Crystal record: Au4Ag4GaSn (C2)

Au4Ag4GaSn was derived from Au2Ag2In (C2/c) by replacing In by Ga, then replacing 50% of the Ga by Sn in an ordered pattern.

How was it computed?
The geometry is from PBEsol (our DFT code, 420 eV cutoff) under symmetry constraints. Values from the hybrid HSE06 (our DFT code) and the machine-learned potential PET-MAD-S 1.6 follow a separate relaxation.

Computing times, on virtual CPUs of a shared AMD EPYC server
Method | k-points | One run
PBEsol (our DFT code) | 7×7×5 | 2.2 min on 1 CPU
v2-sregTM (VASP) | 7×7×5 | not given
r2SCAN (VASP) | 7×7×5 | not given
HSEsol (our DFT code) | 7×7×5 | 1.9 min on 8 CPUs
HSE06 (our DFT code) | 7×7×5 | 2.1 min on 8 CPUs
PET-MAD-S 1.6 | n/a | under 1 s on 1 CPU
One run is the wall time to compute the 10-atom cell from scratch, at fixed geometry with those k-points, plus any analysis of its bands, orbitals and charges, which differs between methods.

HSE06 tends to make a metal's bands too wide and its moments too large, so a GGA is often nearer to measurement. The density of states is a broadened average over interpolated bands, and can be 20% or more from the value at the Fermi level itself.

Where are the atoms?
The crystal is monoclinic (C2). Its primitive cell in fractional coordinates:
a, b, c = 5.592, 5.592, 7.331 Å; α, β, γ = 109.42°, 109.42°, 54.44°
Ag 0.9495 0.2559 0.4543
Ag 0.0452 0.7487 0.5512
Ag 0.7441 0.0505 0.0457
Ag 0.2513 0.9548 0.9488
Sn 0.3437 0.6563 0.25
Ga 0.6479 0.3521 0.75
Au 0.8549 0.5299 0.1418
Au 0.1529 0.4597 0.8441
Au 0.4701 0.1451 0.3582
Au 0.5403 0.8471 0.6559

What does the calculation predict?
Property | PBEsol | HSE06 | PET-MAD-S 1.6
Formation energy (eV/atom) | −0.090 | −0.075 | −0.045
Volume per atom (Å³) | 17.30 | 18.01 | 17.99
Bulk modulus (GPa) | n/a | n/a | 90
Density of states within 0.4 eV of E_F (states/eV per atom) | 0.28 | 0.23 | n/a

It has no band gap in PBEsol. It has none in HSEsol or HSE06 either.

What is known of its stability?
At 0 K, PET-MAD-S 1.6 finds no imaginary vibration in a supercell of 80 atoms. Its PBEsol energy of mixing from Au2Ag2Ga and Au2Ag2Sn in the C2/c structure is +7 meV/atom.